Relaxed structures: CdTe

In CdTe, one Cd atom in 12 was replaced by Au, Pb or Bi. All runs used one cell of 24 atoms, in which the atoms and the lattice relaxed.

Au substituting for Cd in CdTe (P3121), 1 in 12, relaxed in r2SCAN (VASP):
24
Lattice="9.076 0 0 -4.538 7.9086 -0.0656 0 -0.0856 10.362" pbc="T T T"
Cd 5.611 1.99 0.01
Cd 1.27 2.164 0.01
Cd -0.997 6.203 0.038
Te -1.112 2.088 1.645
Te 1.26 5.932 1.735
Te 5.7 5.865 1.689
Te 3.406 1.746 1.783
Cd 4.46 3.835 3.351
Au 1.233 -0.029 3.454
Cd 7.222 -0.029 3.454
Cd -0.078 4.017 3.491
Te 5.798 1.92 5.107
Te -1.132 6.105 5.059
Te 1.162 1.987 5.153
Te 3.426 5.763 5.198
Cd 3.541 1.649 6.805
Cd -3.268 5.688 6.833
Cd 1.073 5.862 6.833
Cd -1.079 1.912 6.941
Te 2.201 -0.071 8.635
Te 6.809 -0.071 8.635
Te 4.513 3.814 8.554
Te -0.025 3.952 8.651
Cd 3.459 5.854 10.263

Au substituting for Cd in CdTe (P3121), 1 in 12, relaxed in PBEsol (VASP):
24
Lattice="8.9717 0 0 -4.4858 7.8203 -0.051 0 -0.0672 10.1525" pbc="T T T"
Cd 5.529 1.978 0.044
Cd 1.291 2.204 -0.009
Cd -0.945 6.212 0.07
Te -1.087 2.081 1.596
Te 5.649 5.771 1.658
Te 1.278 5.86 1.735
Te 3.331 1.648 1.794
Cd 4.36 3.781 3.274
Au 1.233 -0.022 3.384
Cd 7.202 -0.022 3.384
Cd -0.126 3.994 3.444
Te -1.155 6.127 4.923
Te 5.764 1.915 4.982
Te 1.163 2.004 5.06
Te 3.399 5.694 5.121
Cd 3.54 1.563 6.647
Cd -3.195 5.572 6.726
Cd 1.044 5.798 6.674
Cd -1.046 1.883 6.822
Te 4.412 3.75 8.38
Te 2.129 -0.056 8.46
Te 6.695 -0.056 8.46
Te -0.074 3.958 8.49
Cd 3.44 5.825 10.048

Pb substituting for Cd in CdTe (P3121), 1 in 12, relaxed in r2SCAN (VASP):
24
Lattice="9.0584 0 0 -4.5292 7.912 0.1247 0 0.1617 10.6175" pbc="T T T"
Cd 5.801 2.138 0.078
Te 5.724 5.538 1.653
Te -0.992 1.887 1.843
Te 3.444 1.885 1.827
Te 1.209 5.911 1.878
Pb 1.538 0.054 3.539
Cd 6.51 0.054 3.539
Cd 4.298 3.967 3.626
Cd -0.232 4.053 3.577
Te 5.738 2.109 5.325
Te -1.085 6.135 5.376
Te 3.538 6.133 5.36
Te 1.195 2.482 5.55
Cd 3.554 1.893 7.11
Cd 1.272 5.881 7.125
Cd -1.036 2.027 7.186
Cd -3.229 5.876 7.215
Te 2.177 0.135 8.848
Te 6.714 0.135 8.848
Te 4.461 4.014 8.846
Te -0.069 4.167 8.974
Cd 1.301 2.305 10.605
Cd 3.493 6.154 10.634
Cd -0.975 6.289 10.711

Pb substituting for Cd in CdTe (P3121), 1 in 12, relaxed in PBEsol (VASP):
24
Lattice="8.9317 0 0 -4.4659 7.7027 0.0774 0 0.0965 10.4442" pbc="T T T"
Cd 5.785 2.299 0.069
Cd -0.89 6.166 0.118
Te 5.702 5.269 1.579
Te -0.939 1.743 1.786
Te 3.431 1.742 1.784
Te 1.252 5.655 1.821
Pb 1.422 0.032 3.481
Cd 6.317 0.032 3.481
Cd -0.377 3.917 3.485
Cd 4.089 3.85 3.555
Te 5.718 2.112 5.22
Te -1.035 6.025 5.256
Te 3.527 6.024 5.254
Te 1.236 2.498 5.461
Cd 3.576 1.601 6.922
Cd 1.319 5.469 6.972
Cd -0.939 1.804 7.065
Cd -3.119 5.539 7.065
Te 4.259 3.842 8.638
Te 2.064 0.08 8.704
Te 6.524 0.08 8.704
Te -0.207 4.021 8.846
Cd 1.347 2.325 10.419
Cd 3.527 6.06 10.419

Bi substituting for Cd in CdTe (P3121), 1 in 12, relaxed in r2SCAN (VASP) (doubtful: the cell's symmetry or starting geometry may have kept it from a lower structure):
24
Lattice="8.6802 0 0 -4.3401 7.513 0.0063 0 -0.0062 10.5553" pbc="T T T"
Te 3.62 1.289 1.74
Te 7.891 1.279 1.72
Te 1.401 5.026 1.75
Te 5.754 4.962 1.734
Bi 1.458 -0.002 3.518
Cd 5.787 -0.002 3.518
Cd -0.727 3.747 3.52
Cd 3.613 3.762 3.523
Te 1.414 2.547 5.309
Te 5.741 2.483 5.293
Te -0.72 6.22 5.303
Te 3.551 6.23 5.323
Cd 7.949 1.259 7.044
Cd 3.632 1.25 7.057
Cd 5.785 4.993 7.057
Cd 1.477 5.005 7.155
Te 1.518 -0.005 8.796
Te 5.843 -0.005 8.796
Te -0.683 3.747 8.777
Te 3.657 3.756 8.821
Cd 5.817 2.498 10.443
Cd 1.445 2.51 10.541
Cd -0.708 6.253 10.541
Cd 3.609 6.243 10.555

Bi substituting for Cd in CdTe (P3121), 1 in 12, relaxed in PBEsol (VASP):
24
Lattice="8.595 0 0 -4.2975 7.4353 0.0102 0 -0.0006 10.4072" pbc="T T T"
Cd 3.575 6.178 0.018
Te 7.813 1.32 1.696
Te 3.547 1.354 1.712
Te 5.667 4.918 1.692
Te 1.347 5.06 1.733
Bi 1.444 0 3.469
Cd 5.742 0 3.469
Cd -0.714 3.707 3.461
Cd 3.583 3.728 3.487
Te 5.645 2.375 5.215
Te -0.751 6.08 5.236
Te 1.369 2.516 5.257
Te 3.516 6.115 5.253
Cd -0.723 1.257 6.93
Cd 3.593 1.245 6.961
Cd 5.719 4.951 6.967
Cd 1.451 4.963 7.056
Te 1.59 -0.001 8.673
Te 5.871 -0.001 8.673
Te -0.644 3.698 8.66
Te 3.653 3.736 8.695
Cd 5.748 2.471 10.3
Cd 1.422 2.483 10.388
Cd -0.704 6.189 10.395
